Relaxed structures: SnS2

In a sheet of SnS2, every Sn atom was replaced by Ti, V or Hf. Each began in the structure of SnS2, and the atoms and the in-plane lattice relaxed within its symmetry.

A sheet of TiS2, held on the lattice of SnS2, relaxed in PBE (Quantum ESPRESSO):
3
Lattice="-1.8495 3.2034 0 -1.8495 -3.2034 0 0 0 15.9576" pbc="T T F"
S 0 0 6.686
Ti -1.85 1.068 7.979
S -1.85 -1.068 9.272
